Relaxed structures: GaAlBAs3

In GaAlBAs3, one Ga atom in 6 (site 1 of 2) was replaced by Zn or Hg. All runs used one cell of 36 atoms, in which the atoms and the lattice relaxed.

Zn substituting for Ga (site 1 of 2) in GaAlBAs3 (P3m1), 1 in 6, relaxed in PBE (VASP):
{"group": "P31m", "cell": {"a": 6.599, "c": 19.326}, "sites": [["Al", "1a", 0, 0, 0.1736], ["Al", "2b", "1/3", "2/3", 0.1733], ["Al", "3c", 0, 0.6669, 0.9962], ["As", "1a", 0, 0, 0.3027], ["As", "1a", 0, 0, 0.6241], ["As", "1a", 0, 0, 0.9459], ["As", "2b", "1/3", "2/3", 0.3026], ["As", "2b", "1/3", "2/3", 0.6232], ["As", "2b", "1/3", "2/3", 0.9463], ["As", "3c", 0, 0.6654, 0.8029], ["As", "3c", 0, 0.6669, 0.1234], ["As", "3c", 0, 0.6723, 0.4455], ["B", "1a", 0, 0, 0.8367], ["B", "2b", "1/3", "2/3", 0.8372], ["B", "3c", 0, 0.6647, 0.3377], ["Ga", "2b", "1/3", "2/3", 0.4958], ["Ga", "3c", 0, 0.6683, 0.6743], ["Zn", "1a", 0, 0, 0.4999]]}

Hg substituting for Ga (site 1 of 2) in GaAlBAs3 (P3m1), 1 in 6, relaxed in PBE (VASP):
{"group": "P31m", "cell": {"a": 6.626, "c": 19.448}, "sites": [["Al", "1a", 0, 0, 0.1731], ["Al", "2b", "1/3", "2/3", 0.1711], ["Al", "3c", 0, 0.668, 0.9961], ["As", "1a", 0, 0, 0.3016], ["As", "1a", 0, 0, 0.6367], ["As", "1a", 0, 0, 0.9455], ["As", "2b", "1/3", "2/3", 0.2997], ["As", "2b", "1/3", "2/3", 0.6226], ["As", "2b", "1/3", "2/3", 0.9476], ["As", "3c", 0, 0.6594, 0.4419], ["As", "3c", 0, 0.6617, 0.8045], ["As", "3c", 0, 0.6682, 0.1226], ["B", "1a", 0, 0, 0.8368], ["B", "2b", "1/3", "2/3", 0.8391], ["B", "3c", 0, 0.6618, 0.335], ["Ga", "2b", "1/3", "2/3", 0.4949], ["Ga", "3c", 0, 0.6589, 0.6763], ["Hg", "1a", 0, 0, 0.5073]]}
